Relaxed structures: CdZnO2

Films of CdZnO2 with (11-20) faces were cut to different thicknesses. Each has the bulk's composition, and bare surfaces. Indices refer to the conventional cell of the ordered crystal (P3m1). The in-plane lattice was held at the bulk's, and all atoms relaxed.

The (11-20) surface of CdZnO2 (P3m1), 6.7 Å film, relaxed in PBEsol:
16
Lattice="5.6147 0 0 0 5.836 0 0 0 18.0546" pbc="T T F"
O 0.904 2.83 6.324
Cd 5.506 4.645 6.578
O 3.442 4.877 6.655
Zn 2.629 3.2 6.912
Cd 5.602 1.903 8.058
Zn 2.805 0.088 8.15
O 3.408 1.983 8.218
O 0.851 5.763 8.177
O 3.408 4.901 9.837
O 0.851 2.845 9.877
Zn 2.805 3.006 9.904
Cd 5.602 4.821 9.997
Zn 2.629 0.282 11.143
O 3.442 1.959 11.4
Cd 5.506 1.727 11.476
O 0.904 5.748 11.731

The (11-20) surface of CdZnO2 (P3m1), 13.5 Å film, relaxed in PBEsol:
32
Lattice="5.6147 0 0 0 5.836 0 0 0 24.7941" pbc="T T F"
O 0.967 2.813 6.256
Cd 5.552 4.618 6.497
O 3.503 4.831 6.787
Zn 2.644 3.168 6.982
Cd 5.59 1.904 7.97
O 0.874 5.787 8.065
Zn 2.814 0.052 8.27
O 3.419 1.954 8.308
O 0.826 2.901 9.742
Cd 5.552 4.883 9.818
Zn 2.768 2.958 9.955
O 3.356 4.879 9.952
Cd 5.54 1.992 11.493
O 0.799 0.01 11.553
Zn 2.75 0.033 11.574
O 3.34 1.961 11.575
O 0.799 2.928 13.241
Zn 2.75 2.95 13.22
O 3.34 4.878 13.219
Cd 5.54 4.91 13.301
Zn 2.768 0.04 14.839
O 3.356 1.961 14.842
Cd 5.552 1.965 14.976
O 0.826 5.819 15.052
Zn 2.814 2.97 16.524
O 3.419 4.872 16.486
O 0.874 2.869 16.729
Cd 5.59 4.822 16.824
Zn 2.644 0.25 17.812
O 3.503 1.913 18.007
Cd 5.552 1.7 18.297
O 0.967 5.731 18.538

The (11-20) surface of CdZnO2 (P3m1), 16.8 Å film, relaxed in PBEsol:
40
Lattice="5.6147 0 0 0 5.836 0 0 0 28.1638" pbc="T T F"
O 0.998 2.802 6.251
Cd 5.577 4.604 6.489
O 3.534 4.815 6.817
Zn 2.663 3.156 7.004
Cd 5.604 1.893 7.957
O 0.897 5.781 8.051
Zn 2.832 0.043 8.292
O 3.439 1.944 8.331
O 0.842 2.898 9.722
Cd 5.557 4.873 9.792
Zn 2.778 2.951 9.978
O 3.366 4.874 9.979
O 0.803 0.014 11.516
Cd 5.537 1.988 11.462
Zn 2.749 0.028 11.603
O 3.34 1.959 11.608
O 0.789 2.939 13.201
Cd 5.512 4.91 13.238
Zn 2.735 2.951 13.252
O 3.316 4.882 13.263
Zn 2.735 0.033 14.911
O 3.316 1.965 14.901
Cd 5.512 1.992 14.925
O 0.789 0.021 14.963
O 0.803 2.932 16.648
Zn 2.749 2.946 16.561
O 3.34 4.877 16.556
Cd 5.537 4.906 16.702
Zn 2.778 0.033 18.186
O 3.366 1.956 18.185
Cd 5.557 1.955 18.372
O 0.842 5.815 18.441
O 3.439 4.862 19.832
Zn 2.832 2.961 19.872
O 0.897 2.863 20.113
Cd 5.604 4.811 20.207
Zn 2.663 0.238 21.16
O 3.534 1.897 21.347
Cd 5.577 1.686 21.675
O 0.998 5.72 21.913
